Relaxed structures: Pt2Ni3Sn4

Films of Pt2Ni3Sn4 with (11-20) faces were cut to different thicknesses. Each has the bulk's composition, and bare surfaces. The in-plane lattice was held at the bulk's, and all atoms relaxed.

The (11-20) surface of Pt2Ni3Sn4 (P3m1), 4.2 Å film, relaxed in r2SCAN:
18
Lattice="10.4402 0 0 0 7.2156 0 0 0 15.0758" pbc="T T F"
Sn 6.433 5.87 6.105
Sn 9.163 1.532 6.227
Sn 3.981 1.603 6.21
Sn 1.162 5.346 6.266
Ni 6.485 1.472 6.433
Pt 7.798 3.646 7.016
Ni 5.249 3.64 7.102
Ni 10.383 3.469 7.408
Pt 2.611 3.487 7.462
Pt 2.611 7.094 7.613
Ni 10.383 7.077 7.668
Ni 5.249 0.032 7.974
Pt 7.798 0.038 8.06
Ni 6.485 5.08 8.643
Sn 1.162 1.738 8.809
Sn 9.163 5.14 8.848
Sn 3.981 5.211 8.866
Sn 6.433 2.262 8.971

The (11-20) surface of Pt2Ni3Sn4 (P3m1), 4.2 Å film, relaxed in PBEsol:
18
Lattice="10.3782 0 0 0 7.19 0 0 0 15.0758" pbc="T T F"
Sn 6.398 5.89 6.125
Sn 9.106 1.486 6.241
Sn 3.97 1.571 6.239
Sn 1.137 5.365 6.278
Ni 6.465 1.44 6.442
Ni 5.217 3.634 7.047
Pt 7.753 3.637 6.952
Pt 2.586 3.48 7.418
Ni 10.315 3.454 7.35
Ni 10.315 7.049 7.725
Pt 2.586 7.075 7.658
Ni 5.217 0.039 8.029
Pt 7.753 0.042 8.124
Ni 6.465 5.035 8.634
Sn 1.137 1.77 8.798
Sn 9.106 5.081 8.834
Sn 3.97 5.166 8.837
Sn 6.398 2.295 8.95

The (11-20) surface of Pt2Ni3Sn4 (P3m1), 6.2 Å film, relaxed in r2SCAN:
27
Lattice="10.4402 0 0 0 7.2156 0 0 0 17.1515" pbc="T T F"
Ni 6.529 1.251 6.333
Sn 6.44 5.95 6.252
Sn 3.978 1.328 6.593
Sn 9.168 1.273 6.594
Pt 2.583 3.607 6.7
Ni 5.233 3.585 6.66
Pt 7.798 3.581 6.651
Ni 10.386 3.587 6.717
Sn 1.156 5.872 6.684
Pt 2.623 0.024 8.576
Ni 10.41 0.035 8.576
Sn 6.372 2.328 8.576
Sn 1.184 2.352 8.576
Sn 3.934 4.876 8.576
Ni 6.463 4.909 8.576
Sn 9.211 4.866 8.576
Ni 5.257 7.177 8.576
Pt 7.795 7.167 8.576
Ni 10.386 3.587 10.434
Pt 2.583 3.607 10.452
Ni 5.233 3.585 10.492
Pt 7.798 3.581 10.5
Sn 1.156 5.872 10.468
Sn 3.978 1.328 10.558
Sn 9.168 1.273 10.558
Ni 6.529 1.251 10.818
Sn 6.44 5.95 10.9

The (11-20) surface of Pt2Ni3Sn4 (P3m1), 6.2 Å film, relaxed in PBEsol:
27
Lattice="10.3782 0 0 0 7.19 0 0 0 17.1515" pbc="T T F"
Ni 6.496 1.256 6.338
Sn 6.398 5.933 6.257
Sn 3.949 1.316 6.598
Sn 9.124 1.268 6.601
Pt 7.751 3.571 6.647
Pt 2.567 3.592 6.699
Ni 5.197 3.572 6.658
Ni 10.325 3.572 6.713
Sn 1.149 5.851 6.69
Pt 2.604 0.025 8.576
Ni 10.346 0.032 8.576
Sn 1.176 2.344 8.576
Sn 6.335 2.325 8.576
Sn 9.156 4.844 8.576
Sn 3.909 4.856 8.576
Ni 6.435 4.891 8.576
Ni 5.223 7.147 8.576
Pt 7.746 7.143 8.576
Ni 10.325 3.572 10.438
Pt 2.567 3.592 10.453
Ni 5.197 3.572 10.493
Pt 7.751 3.571 10.505
Sn 1.149 5.851 10.461
Sn 3.949 1.316 10.554
Sn 9.124 1.268 10.551
Ni 6.496 1.256 10.813
Sn 6.398 5.933 10.895

The (11-20) surface of Pt2Ni3Sn4 (P3m1), 8.3 Å film, relaxed in r2SCAN:
36
Lattice="10.4402 0 0 0 7.2156 0 0 0 19.2273" pbc="T T F"
Sn 6.449 5.947 6.138
Ni 6.543 1.221 6.39
Sn 4.003 1.329 6.589
Sn 9.185 1.284 6.559
Ni 5.233 3.589 6.637
Pt 7.812 3.591 6.622
Pt 2.579 3.576 6.746
Sn 1.133 5.828 6.683
Ni 10.389 3.567 6.791
Ni 6.441 4.906 8.427
Pt 2.604 0.001 8.504
Pt 7.813 0 8.545
Ni 10.416 0.019 8.548
Ni 5.233 0.007 8.551
Sn 6.401 2.395 8.602
Sn 3.91 4.836 8.624
Sn 9.178 4.842 8.638
Sn 1.204 2.368 8.672
Sn 3.91 1.228 10.603
Sn 9.178 1.234 10.59
Sn 1.204 5.976 10.555
Sn 6.401 6.003 10.625
Pt 2.604 3.609 10.723
Ni 5.233 3.615 10.676
Pt 7.813 3.608 10.682
Ni 10.416 3.627 10.679
Ni 6.441 1.298 10.801
Ni 10.389 7.175 12.436
Sn 1.133 2.22 12.544
Pt 2.579 7.184 12.481
Sn 4.003 4.937 12.639
Ni 5.233 7.197 12.59
Pt 7.812 7.198 12.605
Sn 9.185 4.892 12.668
Ni 6.543 4.829 12.837
Sn 6.449 2.339 13.089

The (11-20) surface of Pt2Ni3Sn4 (P3m1), 8.3 Å film, relaxed in PBEsol:
36
Lattice="10.3782 0 0 0 7.19 0 0 0 19.2273" pbc="T T F"
Sn 6.405 5.93 6.154
Ni 6.51 1.229 6.399
Sn 3.973 1.32 6.594
Sn 9.146 1.279 6.571
Ni 5.196 3.578 6.644
Pt 7.766 3.579 6.624
Pt 2.56 3.564 6.745
Sn 1.123 5.812 6.694
Ni 10.328 3.556 6.788
Ni 6.417 4.885 8.436
Pt 2.587 0.002 8.51
Ni 5.2 7.189 8.546
Pt 7.763 7.187 8.538
Ni 10.352 0.018 8.558
Sn 6.36 2.387 8.606
Sn 3.885 4.815 8.628
Sn 9.128 4.819 8.644
Sn 1.197 2.362 8.675
Sn 3.885 1.22 10.6
Sn 9.128 1.224 10.583
Sn 1.197 5.957 10.552
Sn 6.36 5.982 10.621
Pt 2.587 3.597 10.718
Ni 5.2 3.594 10.682
Pt 7.763 3.592 10.689
Ni 10.352 3.613 10.669
Ni 6.417 1.29 10.792
Ni 10.328 7.151 12.439
Sn 1.123 2.217 12.533
Pt 2.56 7.159 12.482
Sn 3.973 4.915 12.633
Ni 5.196 7.173 12.583
Pt 7.766 7.174 12.603
Sn 9.146 4.874 12.656
Ni 6.51 4.824 12.829
Sn 6.405 2.335 13.073
